Trigonal CdMnO2 from first principles

The starting structure is that of MnO (Fm-3m), with half of the Mn replaced by Cd in one ordered arrangement.

Method
PBE: plane-wave DFT (GPAW), gave the structure
SevenNet-l3i5: machine-learned potential, relaxed for itself
r2SCAN: meta-GGA DFT (VASP), at the PBE geometry

Computing times, on virtual CPUs of a shared server
Method | k-points | One run
PBE (GPAW) | 14×14×14 | 3.3 min on 8 CPUs
r2SCAN (VASP) | 14×14×14 | not given
SevenNet-l3i5 | n/a | under 1 s on 1 CPU
One run is the wall time to compute the 4-atom cell from scratch, at fixed geometry with those k-points, plus any analysis of its bands, orbitals and charges, which differs between methods.

The density of states is a broadened average over interpolated bands, and can be 20% or more from the value at the Fermi level itself. The orbitals' densities at the program's own Fermi level add up to more than the PBE density of states. Two such values in three are over 10% too low, and some by half. PBE often misses the gap of magnetic compounds like this one. The formation energy's elemental references include antiferromagnetic fcc Mn. The Fermi velocity is from interpolated bands, which at times puts it 10 to 20% too low. The spins were started parallel, and another order may lie lower.

Structure
The crystal is trigonal (R-3m). Its primitive cell in extended XYZ format, in Å:
4
Lattice="3.264 0 0 1.632 -2.8267 0 0 1.8845 -5.3547" pbc="T T T"
O 3.264 0 -4.155
O 1.632 -0.942 -1.2
Mn 0 0 0
Cd 1.632 0.942 -2.677

Properties
Property | Method and value
Formation energy (eV/atom) | PBE gives −1.073
Spin moment per atom (μB) | PBE gives 1.24, r2SCAN gives 1.25
Volume per atom (Å³) | PBE gives 12.35, SevenNet-l3i5 gives 12.51
Bulk modulus (GPa) | SevenNet-l3i5 gives 119
Density of states at E_F (states/eV per atom) | PBE gives 0.17, r2SCAN gives 0.07
Mean Fermi velocity (10⁵ m/s) | PBE gives 2.4

It has no band gap in PBE, and the states at the Fermi level are mainly Mn d and O p.

Stability
At 0 K, SevenNet-l3i5 finds no imaginary vibration in a supercell of 16 atoms.